Relaxed structures: CuCrS2

Films of CuCrS2 with (11-20) faces were cut to different thicknesses. Each has the bulk's composition, and bare surfaces. The in-plane lattice was held at the bulk's, and all atoms relaxed.

CuCrS2 (R3m), spin-polarized, relaxed in PBEsol (GPAW):
{"group": "R3m", "cell": {"a": 3.466, "c": 18.169}, "sites": [["Cr", "3a", 0, 0, 0.0003], ["Cu", "3a", 0, 0, 0.8543], ["S", "3a", 0, 0, 0.2551], ["S", "3a", 0, 0, 0.734]]}

The (11-20) surface of CuCrS2 (R3m), 3.5 Å film, spin-polarized, relaxed in PBEsol (GPAW):
8
Lattice="6.3784 0.0025 0 -1.8862 5.7002 0 0 0 14.7312" pbc="T T F"
S 0.922 1.759 6.293
S 3.655 3.993 6.423
Cr -0.909 2.887 7.233
Cu 1.635 3.656 7.248
Cr 0.034 0.037 7.498
Cu 2.578 0.806 7.484
S 4.598 1.143 8.308
S -0.022 4.609 8.438

The (11-20) surface of CuCrS2 (R3m), 5.2 Å film, spin-polarized, relaxed in PBEsol (GPAW):
12
Lattice="6.3784 0.0025 0 -1.8862 5.7002 0 0 0 16.4624" pbc="T T F"
S 0.823 1.44 6.384
S 3.717 4.34 6.446
Cr -0.891 2.938 6.783
Cu 1.829 3.352 6.915
Cr 6.282 0.014 8.231
Cu 2.269 1.14 8.231
S 4.47 1.466 8.231
S 0.194 4.427 8.231
Cu 1.829 3.352 9.547
Cr -0.891 2.938 9.679
S 3.717 4.34 10.016
S 0.823 1.44 10.078

The (11-20) surface of CuCrS2 (R3m), 6.9 Å film, spin-polarized, relaxed in PBEsol (GPAW):
16
Lattice="6.3784 0.0025 0 -1.8862 5.7002 0 0 0 18.1936" pbc="T T F"
S 0.883 1.458 6.367
S 3.718 4.266 6.443
Cr -0.89 2.869 6.841
Cu 1.815 3.384 7.039
Cr 6.307 0.026 8.096
Cu 2.384 1.02 8.083
S 0.125 4.37 8.235
S 4.527 1.5 8.331
S 3.583 4.35 9.862
S 1.068 1.52 9.958
Cr 5.364 2.876 10.097
Cu 1.441 3.871 10.111
Cu 2.758 0.534 11.154
Cr 0.053 0.018 11.353
S 4.662 1.416 11.751
S -0.06 4.308 11.827
